Relaxed structures: IrCo2Ni

Films of IrCo2Ni with (11-20) faces were cut to different thicknesses. Each has the bulk's composition, and bare surfaces. The in-plane lattice was held at the bulk's, and all atoms relaxed.

IrCo2Ni (P-6m2), spin-polarized, relaxed in r2SCAN:
{"group": "P-6m2", "cell": {"a": 2.601, "c": 8.153}, "sites": [["Co", "2i", "2/3", "1/3", 0.2397], ["Ir", "1b", 0, 0, 0.5], ["Ni", "1a", 0, 0, 0]]}

The (11-20) surface of IrCo2Ni (P-6m2), 3.9 Å film, spin-polarized, relaxed in r2SCAN:
12
Lattice="8.1529 0 0 0 4.5041 0 0 0 15.5867" pbc="T T F"
Ir 4.076 2.337 6.479
Ni 0 2.281 6.663
Co 1.962 3.666 6.658
Co 6.191 3.666 6.658
Ni 0 0.109 7.793
Ir 4.076 0.094 7.793
Co 2.015 1.461 7.793
Co 6.138 1.461 7.793
Ni 0 2.281 8.924
Co 1.962 3.666 8.929
Co 6.191 3.666 8.929
Ir 4.076 2.337 9.108

The (11-20) surface of IrCo2Ni (P-6m2), 3.9 Å film, spin-polarized, relaxed in PBEsol:
12
Lattice="8.0598 0 0 0 4.4804 0 0 0 15.5867" pbc="T T F"
Ir 4.03 2.314 6.503
Ni 0 2.317 6.667
Co 1.941 3.633 6.673
Co 6.119 3.633 6.673
Ni 0 0.138 7.793
Ir 4.03 0.095 7.793
Co 1.981 1.427 7.793
Co 6.079 1.427 7.793
Ni 0 2.317 8.919
Co 1.941 3.633 8.913
Co 6.119 3.633 8.913
Ir 4.03 2.314 9.084

The (11-20) surface of IrCo2Ni (P-6m2), 5.2 Å film, spin-polarized, relaxed in r2SCAN:
16
Lattice="8.1529 0 0 0 4.5041 0 0 0 16.8801" pbc="T T F"
Ir 4.076 2.316 6.479
Ni 0 2.308 6.736
Co 1.964 3.66 6.69
Co 6.188 3.66 6.69
Ir 4.076 0.048 7.718
Ni 0 0.074 7.775
Co 2.001 1.474 7.764
Co 6.152 1.474 7.764
Ni 0 2.326 9.105
Co 2.001 3.726 9.116
Co 6.152 3.726 9.116
Ir 4.076 2.3 9.162
Ni 0 0.056 10.144
Co 1.964 1.408 10.19
Co 6.188 1.408 10.19
Ir 4.076 0.064 10.401

The (11-20) surface of IrCo2Ni (P-6m2), 5.2 Å film, spin-polarized, relaxed in PBEsol:
16
Lattice="8.0598 0 0 0 4.4804 0 0 0 16.8801" pbc="T T F"
Ir 4.03 2.304 6.524
Ni 0 2.327 6.74
Co 1.945 3.628 6.715
Co 6.115 3.628 6.715
Ir 4.03 0.061 7.691
Ni 0 0.084 7.772
Co 1.962 1.451 7.78
Co 6.098 1.451 7.78
Ni 0 2.325 9.108
Co 1.962 3.691 9.1
Co 6.098 3.691 9.1
Ir 4.03 2.301 9.189
Ni 0 0.087 10.14
Co 1.945 1.388 10.165
Co 6.115 1.388 10.165
Ir 4.03 0.064 10.356

The (11-20) surface of IrCo2Ni (P-6m2), 6.5 Å film, spin-polarized, relaxed in r2SCAN:
20
Lattice="8.1529 0 0 0 4.5041 0 0 0 18.1735" pbc="T T F"
Ir 4.076 2.323 6.499
Ni 0 2.24 6.741
Co 1.926 3.674 6.684
Co 6.226 3.674 6.684
Ir 4.076 0.069 7.69
Ni 0 0.057 7.848
Co 1.984 1.469 7.79
Co 6.169 1.469 7.79
Ni 0 2.268 9.087
Ir 4.076 2.291 9.087
Co 1.989 3.763 9.087
Co 6.164 3.763 9.087
Ni 0 0.057 10.326
Co 1.984 1.469 10.384
Co 6.169 1.469 10.384
Ir 4.076 0.069 10.484
Ni 0 2.24 11.433
Co 1.926 3.674 11.489
Co 6.226 3.674 11.489
Ir 4.076 2.323 11.674

The (11-20) surface of IrCo2Ni (P-6m2), 6.5 Å film, spin-polarized, relaxed in PBEsol:
20
Lattice="8.0598 0 0 0 4.4804 0 0 0 18.1735" pbc="T T F"
Ir 4.03 2.297 6.514
Co 1.933 3.653 6.719
Co 6.127 3.653 6.719
Ni 0 2.292 6.758
Ir 4.03 0.056 7.71
Ni 0 0.077 7.845
Co 1.956 1.438 7.814
Co 6.104 1.438 7.814
Ni 0 2.273 9.087
Ir 4.03 2.265 9.087
Co 1.966 3.735 9.087
Co 6.094 3.735 9.087
Ni 0 0.077 10.329
Co 1.956 1.438 10.36
Co 6.104 1.438 10.36
Ir 4.03 0.056 10.464
Ni 0 2.292 11.415
Co 1.933 3.653 11.455
Co 6.127 3.653 11.455
Ir 4.03 2.297 11.659

The (11-20) surface of IrCo2Ni (P-6m2), 7.8 Å film, spin-polarized, relaxed in r2SCAN:
24
Lattice="8.1529 0 0 0 4.5041 0 0 0 19.4668" pbc="T T F"
Ir 4.076 2.304 6.449
Co 1.948 3.669 6.718
Co 6.205 3.669 6.718
Ni 0 2.269 6.765
Ir 4.076 0.062 7.728
Co 1.979 1.471 7.793
Co 6.174 1.471 7.793
Ni 0 0.063 7.877
Ir 4.076 2.292 9.037
Ni 0 2.247 9.107
Co 1.973 3.755 9.13
Co 6.18 3.755 9.13
Co 1.973 1.502 10.337
Co 6.18 1.502 10.337
Ir 4.076 0.039 10.429
Ni 0 4.499 10.36
Ni 0 2.316 11.59
Ir 4.076 2.314 11.739
Co 1.979 3.723 11.674
Co 6.174 3.723 11.674
Ni 0 0.017 12.701
Co 1.948 1.417 12.749
Co 6.205 1.417 12.749
Ir 4.076 0.051 13.018

The (11-20) surface of IrCo2Ni (P-6m2), 7.8 Å film, spin-polarized, relaxed in PBEsol:
24
Lattice="8.0598 0 0 0 4.4804 0 0 0 19.4668" pbc="T T F"
Ir 4.03 2.284 6.469
Co 1.938 3.642 6.74
Co 6.122 3.642 6.74
Ni 0 2.305 6.772
Ir 4.03 0.053 7.748
Co 1.955 1.446 7.799
Co 6.105 1.446 7.799
Ni 0 0.079 7.873
Ir 4.03 2.268 9.047
Ni 0 2.26 9.119
Co 1.948 3.729 9.131
Co 6.112 3.729 9.131
Ni 0 0.02 10.348
Co 1.948 1.488 10.336
Co 6.112 1.488 10.336
Ir 4.03 0.028 10.42
Ni 0 2.319 11.593
Ir 4.03 2.293 11.719
Co 1.955 3.686 11.668
Co 6.105 3.686 11.668
Ni 0 0.064 12.695
Co 1.938 1.402 12.727
Co 6.122 1.402 12.727
Ir 4.03 0.044 12.998
